Relaxed structures: Co2NiCu

In Co2NiCu, every Cu atom was replaced by Pd or Ag. Each began in the structure of Co2NiCu, and the atoms and the lattice relaxed within its symmetry.

Co2NiCu (P21/m), spin-polarized, relaxed in HSE06 (doubtful):
{"group": "P2_1/m", "cell": {"a": 4.56, "b": 2.524, "c": 8.322, "beta": 97.99}, "sites": [["Co", "2e", 0.2502, 0.75, 0.5019], ["Co", "2e", 0.4926, 0.75, 0.2477], ["Cu", "2e", 0.0038, 0.75, 0.752], ["Ni", "2e", 0.2545, 0.25, 0.0016]]}

Co2NiPd (P21/m), spin-polarized, relaxed in PBEsol:
{"group": "P2_1/m", "cell": {"a": 4.416, "b": 2.561, "c": 8.355, "beta": 100.68}, "sites": [["Co", "2e", 0.2711, 0.75, 0.5051], ["Co", "2e", 0.4997, 0.75, 0.2524], ["Ni", "2e", 0.265, 0.25, 0.005], ["Pd", "2e", 0.0002, 0.75, 0.749]]}

Co2NiPd (P21/m), held on the lattice of Co2NiCu, spin-polarized, relaxed in PBEsol:
{"group": "P2_1/m", "cell": {"a": 4.29, "b": 2.456, "c": 8.174, "beta": 99.91}, "sites": [["Co", "2e", 0.2664, 0.75, 0.5047], ["Co", "2e", 0.4999, 0.25, 0.7482], ["Ni", "2e", 0.263, 0.25, 0.0044], ["Pd", "2e", 0.0002, 0.25, 0.2506]]}
